Crystal record: Y3NiIn3Si2 (P-62m)

Y3NiIn3Si2 was modelled from Y3RhIn3Si2 (P-62m) by replacing Rh by Ni.

Structure relaxed by r2SCAN in our DFT code. Relaxed separately: PBEsol (our DFT code).

Computing times, on virtual CPUs of a shared AMD EPYC server
Method | k-points | One run
r2SCAN (our DFT code) | 6×6×8 | 52 s on 1 CPU
PBEsol (our DFT code) | 6×6×8 | 39 s on 1 CPU
MS-PBEl (VASP) | 6×6×8 | not given
SCAN (VASP) | 6×6×8 | not given
HSE06 (our DFT code) | 6×6×8 | 70 s on 8 CPUs
HISS (our DFT code) | 6×6×8 | 75 s on 8 CPUs
PBEsol+DMFT (w2dynamics) | 8×6×6 | not given
One run is the wall time to compute the 9-atom cell from scratch, at fixed geometry with those k-points, plus any analysis of its bands, orbitals and charges, which differs between methods. DMFT's k-points and times are for primitive cells, which can have fewer atoms, and one run covers its bands and all the iterations of its loop.

The properties listed below are for a state with no moment on Ni. The resistivity is only the part that phonons cause in a perfect, ordered crystal, by the Boltzmann equation with harmonic phonons and no thermal expansion. In tests, half of 74 compounds measured 1.1 to 2 times r2SCAN's value, or 1.2 to 2.1 times PBEsol's, in part from their defects. A quarter measured more, carbides often several times as much, and a few about a third less than was computed. The mean over directions is the inverse of the mean conductivity, and is near a polycrystal's value.

The crystal is hexagonal (P-62m). Its primitive cell in extended XYZ format, in Å:
9
Lattice="7.1991 0 0 -3.5996 6.2346 0 0 0 4.2243" pbc="T T T"
Si 3.6 2.078 2.112
Si 0 4.156 2.112
Y -2.143 3.712 0
Y 4.286 0 0
Y 1.456 2.522 0
Ni 0 0 0
In -0.871 1.509 2.112
In 1.743 0 2.112
In 2.728 4.725 2.112

Property | Method and value
Formation energy (eV/atom) | r2SCAN gives −0.663, PBEsol gives −0.647
Volume per atom (Å³) | r2SCAN gives 21.07, PBEsol gives 20.43
Resistivity from phonons at 300 K (mean over directions), in μΩ cm | r2SCAN gives 40.8, PBEsol gives 35.4
Bulk modulus (GPa) | PBEsol gives 89

It has no band gap in r2SCAN. It has none in HSE06 or HISS either. Dynamical mean-field theory (PBEsol+DMFT in w2dynamics; U = 8.5 eV and J = 0.93 eV on Ni d) describes the paramagnet at 600 K. Such results depend on U and J. The paramagnet is a Fermi liquid. It has a mass enhancement of 1.1 and no large unscreened d moment.

At 0 K, r2SCAN finds no imaginary vibration in a supercell of 108 atoms.